Relaxed structures: PdAuAg4

Films of PdAuAg4 with (010) faces were cut to different thicknesses. Each has the bulk's composition, and bare surfaces. Indices refer to the conventional cell of the ordered crystal (C2/m). The in-plane lattice was held at the bulk's, and all atoms relaxed.

PdAuAg4 (C2/m), relaxed in PBEsol:
{"group": "C2/m", "cell": {"a": 8.958, "b": 4.06, "c": 5.656, "beta": 108.16}, "sites": [["Ag", "4i", 0.1652, 0.5, 0.3304], ["Ag", "4i", 0.1668, 0.5, 0.8356], ["Au", "2c", 0, 0, 0.5], ["Pd", "2a", 0, 0, 0]]}

The (010) surface of PdAuAg4 (C2/m), 4.1 Å film, relaxed in r2SCAN:
12
Lattice="5.712 -0.0059 0 -2.8267 8.6106 0 0 0 15.0296" pbc="T T F"
Ag 1.428 1.478 6.466
Ag 4.3 1.481 6.457
Ag -1.415 7.123 6.457
Ag 1.458 7.127 6.466
Au 1.443 4.302 6.607
Pd -1.413 4.305 6.695
Pd 0 0 8.335
Au 2.856 -0.003 8.423
Ag -0.002 2.818 8.573
Ag 2.871 2.821 8.563
Ag 0.014 5.783 8.563
Ag 2.887 5.786 8.573

The (010) surface of PdAuAg4 (C2/m), 4.1 Å film, relaxed in PBEsol:
12
Lattice="5.6564 -0.0003 0 -2.7909 8.5124 0 0 0 15.0296" pbc="T T F"
Ag 1.415 1.459 6.481
Ag 4.257 1.466 6.474
Ag -1.391 7.047 6.474
Ag 1.45 7.053 6.481
Au 1.433 4.256 6.609
Pd -1.395 4.256 6.687
Pd 0 0 8.342
Au 2.828 0 8.42
Ag 2.845 2.797 8.548
Ag 0.02 5.715 8.548
Ag 0.004 2.79 8.555
Ag 2.861 5.722 8.555

The (010) surface of PdAuAg4 (C2/m), 6.1 Å film, relaxed in r2SCAN:
18
Lattice="5.712 -0.0059 0 -2.8267 8.6106 0 0 0 17.0592" pbc="T T F"
Ag 1.421 1.447 6.527
Ag 4.3 1.442 6.508
Pd -1.413 4.305 6.54
Au 1.443 4.302 6.48
Ag -1.415 7.162 6.508
Ag 1.464 7.157 6.527
Pd 0 0 8.53
Au 2.856 -0.003 8.53
Ag -0.01 2.88 8.53
Ag 2.883 2.892 8.53
Ag 0.002 5.713 8.53
Ag 2.895 5.724 8.53
Ag 1.421 1.447 10.532
Pd -1.413 4.305 10.519
Ag 1.464 7.157 10.532
Ag 4.3 1.442 10.551
Au 1.443 4.302 10.579
Ag -1.415 7.162 10.551

The (010) surface of PdAuAg4 (C2/m), 6.1 Å film, relaxed in PBEsol:
18
Lattice="5.6564 -0.0003 0 -2.7909 8.5124 0 0 0 17.0592" pbc="T T F"
Ag 1.407 1.432 6.545
Ag 4.255 1.429 6.53
Au 1.433 4.256 6.508
Ag -1.389 7.083 6.53
Ag 1.459 7.081 6.545
Pd -1.395 4.256 6.563
Pd 0 0 8.53
Au 2.828 0 8.53
Ag -0.006 2.846 8.53
Ag 2.853 2.859 8.53
Ag 0.012 5.653 8.53
Ag 2.871 5.666 8.53
Ag 1.407 1.432 10.514
Ag 4.255 1.429 10.529
Pd -1.395 4.256 10.496
Ag -1.389 7.083 10.529
Ag 1.459 7.081 10.514
Au 1.433 4.256 10.551

The (010) surface of PdAuAg4 (C2/m), 8.1 Å film, relaxed in r2SCAN:
24
Lattice="5.712 -0.0059 0 -2.8267 8.6106 0 0 0 19.0887" pbc="T T F"
Ag 1.424 1.46 6.501
Ag 4.305 1.461 6.492
Au 1.443 4.302 6.492
Ag -1.42 7.144 6.492
Ag 1.462 7.144 6.501
Pd -1.413 4.305 6.568
Pd 0 0 8.456
Au 2.856 -0.003 8.466
Ag -0.003 2.882 8.54
Ag 2.878 2.891 8.541
Ag 0.007 5.714 8.541
Ag 2.888 5.723 8.54
Ag 1.421 1.408 10.548
Ag 4.301 1.418 10.549
Ag -1.416 7.187 10.549
Ag 1.465 7.196 10.548
Pd -1.413 4.305 10.633
Au 1.443 4.302 10.623
Pd 0 0 12.521
Au 2.856 -0.003 12.596
Ag -0.006 2.838 12.597
Ag 2.875 2.839 12.587
Ag 0.01 5.766 12.587
Ag 2.892 5.766 12.597

The (010) surface of PdAuAg4 (C2/m), 8.1 Å film, relaxed in PBEsol:
24
Lattice="5.6564 -0.0003 0 -2.7909 8.5124 0 0 0 19.0887" pbc="T T F"
Ag 1.407 1.443 6.536
Ag 4.257 1.447 6.529
Au 1.433 4.256 6.531
Ag -1.391 7.065 6.529
Ag 1.458 7.069 6.536
Pd -1.395 4.256 6.599
Pd 0 0 8.476
Au 2.828 0 8.484
Ag 2.85 2.86 8.55
Ag 0.016 5.652 8.55
Ag 0.001 2.847 8.55
Ag 2.865 5.665 8.55
Ag 1.411 1.396 10.539
Ag 4.26 1.409 10.539
Ag -1.395 7.103 10.539
Ag 1.454 7.116 10.539
Pd -1.395 4.256 10.613
Au 1.433 4.256 10.605
Pd 0 0 12.49
Au 2.828 0 12.558
Ag 0.004 2.809 12.559
Ag 2.854 2.813 12.553
Ag 0.012 5.699 12.553
Ag 2.861 5.703 12.559
